Relaxed structures: MgLa2TiO6

In MgLa2TiO6, every Ti atom was replaced by Zr or Sn. Each began in the structure of MgLa2TiO6, and the atoms and the lattice relaxed within its symmetry.

MgLa2TiO6 (R-3), relaxed in SOGGA (VASP):
{"group": "R-3", "cell": {"a": 5.556, "c": 13.324}, "sites": [["La", "6c", 0, 0, 0.2501], ["Mg", "3b", 0, 0, 0.5], ["O", "18f", 0.0099, 0.4322, 0.7489], ["Ti", "3a", 0, 0, 0]]}

MgLa2TiO6 (R-3), relaxed in SCAN (VASP):
{"group": "R-3", "cell": {"a": 5.579, "c": 13.446}, "sites": [["La", "6c", 0, 0, 0.2501], ["Mg", "3b", 0, 0, 0.5], ["O", "18f", 0.0093, 0.4329, 0.7488], ["Ti", "3a", 0, 0, 0]]}

MgLa2TiO6 (R-3), relaxed in B3LYP (our DFT code):
{"group": "R-3", "cell": {"a": 5.633, "c": 13.565}, "sites": [["La", "6c", 0, 0, 0.2497], ["Mg", "3b", 0, 0, 0.5], ["O", "18f", 0.0116, 0.4334, 0.7485], ["Ti", "3a", 0, 0, 0]]}

MgLa2TiO6 (R-3), relaxed in LDA (CP2K):
{"group": "R-3", "cell": {"a": 5.541, "c": 13.263}, "sites": [["La", "6c", 0, 0, 0.2499], ["Mg", "3b", 0, 0, 0.5], ["O", "18f", 0.0106, 0.4352, 0.7488], ["Ti", "3a", 0, 0, 0]]}

MgLa2ZrO6 (R-3), relaxed in SOGGA (VASP):
{"group": "R-3", "cell": {"a": 5.716, "c": 13.656}, "sites": [["La", "6c", 0, 0, 0.2541], ["Mg", "3b", 0, 0, 0.5], ["O", "18f", 0.0024, 0.5911, 0.2506], ["Zr", "3a", 0, 0, 0]]}

MgLa2ZrO6 (R-3), relaxed in SCAN (VASP):
{"group": "R-3", "cell": {"a": 5.737, "c": 13.786}, "sites": [["La", "6c", 0, 0, 0.2528], ["Mg", "3b", 0, 0, 0.5], ["O", "18f", 0.0017, 0.5898, 0.2502], ["Zr", "3a", 0, 0, 0]]}

MgLa2ZrO6 (R-3), relaxed in B3LYP (our DFT code):
{"group": "R-3", "cell": {"a": 5.793, "c": 13.942}, "sites": [["La", "6c", 0, 0, 0.2528], ["Mg", "3b", 0, 0, 0.5], ["O", "18f", 0.0003, 0.4105, 0.7494], ["Zr", "3a", 0, 0, 0]]}

MgLa2ZrO6 (R-3), relaxed in LDA (CP2K):
{"group": "R-3", "cell": {"a": 5.702, "c": 13.584}, "sites": [["La", "6c", 0, 0, 0.253], ["Mg", "3b", 0, 0, 0.5], ["O", "18f", 0.0011, 0.5879, 0.2504], ["Zr", "3a", 0, 0, 0]]}

MgLa2SnO6 (R-3), relaxed in SOGGA (VASP):
{"group": "R-3", "cell": {"a": 5.684, "c": 13.59}, "sites": [["La", "6c", 0, 0, 0.2498], ["Mg", "3b", 0, 0, 0.5], ["O", "18f", 0.0015, 0.4151, 0.7508], ["Sn", "3a", 0, 0, 0]]}

MgLa2SnO6 (R-3), relaxed in B3LYP (our DFT code):
{"group": "R-3", "cell": {"a": 5.757, "c": 13.841}, "sites": [["La", "6c", 0, 0, 0.2494], ["Mg", "3b", 0, 0, 0.5], ["O", "18f", 0.0041, 0.4166, 0.7503], ["Sn", "3a", 0, 0, 0]]}

MgLa2ZrO6 (R-3), held on the lattice of MgLa2TiO6, relaxed in HSE06 (our DFT code):
{"group": "R-3", "cell": {"a": 5.579, "c": 13.425}, "sites": [["La", "6c", 0, 0, 0.2523], ["Mg", "3b", 0, 0, 0.5], ["O", "18f", 0.0042, 0.5856, 0.2496], ["Zr", "3a", 0, 0, 0]]}

MgLa2ZrO6 (R-3), held on the lattice of MgLa2TiO6, relaxed in PBEsol (our DFT code):
{"group": "R-3", "cell": {"a": 5.569, "c": 13.36}, "sites": [["La", "6c", 0, 0, 0.2525], ["Mg", "3b", 0, 0, 0.5], ["O", "18f", 0.0051, 0.587, 0.2495], ["Zr", "3a", 0, 0, 0]]}

MgLa2ZrO6 (R-3), held on the lattice of MgLa2TiO6, relaxed in r2SCAN (our DFT code):
{"group": "R-3", "cell": {"a": 5.591, "c": 13.458}, "sites": [["La", "6c", 0, 0, 0.2521], ["Mg", "3b", 0, 0, 0.5], ["O", "18f", 0.0049, 0.5849, 0.2494], ["Zr", "3a", 0, 0, 0]]}

MgLa2ZrO6 (R-3), held on the lattice of MgLa2TiO6, relaxed in SOGGA (VASP):
{"group": "R-3", "cell": {"a": 5.556, "c": 13.324}, "sites": [["La", "6c", 0, 0, 0.2526], ["Mg", "3b", 0, 0, 0.5], ["O", "18f", 0.0055, 0.5873, 0.2494], ["Zr", "3a", 0, 0, 0]]}

MgLa2ZrO6 (R-3), held on the lattice of MgLa2TiO6, relaxed in SCAN (VASP):
{"group": "R-3", "cell": {"a": 5.579, "c": 13.446}, "sites": [["La", "6c", 0, 0, 0.2519], ["Mg", "3b", 0, 0, 0.5], ["O", "18f", 0.0052, 0.5861, 0.2493], ["Zr", "3a", 0, 0, 0]]}

MgLa2ZrO6 (R-3), held on the lattice of MgLa2TiO6, relaxed in B3LYP (our DFT code):
{"group": "R-3", "cell": {"a": 5.633, "c": 13.565}, "sites": [["La", "6c", 0, 0, 0.2522], ["Mg", "3b", 0, 0, 0.5], ["O", "18f", 0.0036, 0.5857, 0.2496], ["Zr", "3a", 0, 0, 0]]}

MgLa2ZrO6 (R-3), held on the lattice of MgLa2TiO6, relaxed in LDA (CP2K):
{"group": "R-3", "cell": {"a": 5.541, "c": 13.263}, "sites": [["La", "6c", 0, 0, 0.2522], ["Mg", "3b", 0, 0, 0.5], ["O", "18f", 0.0049, 0.584, 0.2494], ["Zr", "3a", 0, 0, 0]]}
